Monoclinic CrMoO4 from first principles

CrMoO4 was modelled from CoMoO4 (P2/c) by replacing Co by Cr.

Structure relaxed by PBE in a DFT program. Also run on that structure: r2SCAN. Relaxed separately: the machine-learned potential MACE-MPA-0.

Computing times, on virtual CPUs of a shared Intel Xeon (Granite Rapids) server
Method | k-points | One run
PBE | 7×5×6 | 3.3 min on 2 CPUs
r2SCAN | 7×5×6 | 85 s on 4 CPUs
HSE06 | 4×3×3 | 2.4 min on 4 CPUs
MACE-MPA-0 | n/a | under 1 s on 1 CPU
One run is the wall time to compute the 12-atom cell from scratch, at fixed geometry with those k-points, plus any analysis of its bands, orbitals and charges, which differs between methods.

The density of states is a broadened average over interpolated bands, and can be 20% or more from the value at the Fermi level itself. PBE often misses the gap of magnetic compounds like this one. Bulk CrMoO4 was computed with parallel spins. At its relaxed geometry under PBE, one antiparallel start ends within 15 meV per magnetic atom, so the true order is left open.

Property | Method and value
Formation energy (eV/atom) | PBE gives −1.900
Spin moment per atom (μB) | PBE gives 0.67, r2SCAN gives 0.67
Volume per atom (Å³) | PBE gives 10.62, MACE-MPA-0 gives 11.01
Bulk modulus (GPa) | MACE-MPA-0 gives 194
Density of states within 0.4 eV of E_F (states/eV per atom) | PBE gives 0.38, r2SCAN gives 0.29
Highest phonon at Γ (cm⁻¹) | PBE gives 637, MACE-MPA-0 gives 726

It has no band gap in PBE, and the states at the Fermi level are mainly Mo d and O p.

At 0 K, PBE finds no imaginary vibration at the zone centre.

{"space_group": "P2/c (No. 13)", "abc_angstrom": [4.564, 5.57, 5.015], "angles": [90, 90.79, 90], "sites": [["O", "4g", 0.2705, 0.6214, 0.4114], ["O", "4g", 0.2297, 0.1203, 0.4218], ["Cr", "2f", 0.5, 0.3531, 0.25], ["Mo", "2e", 0, 0.1619, 0.75]]}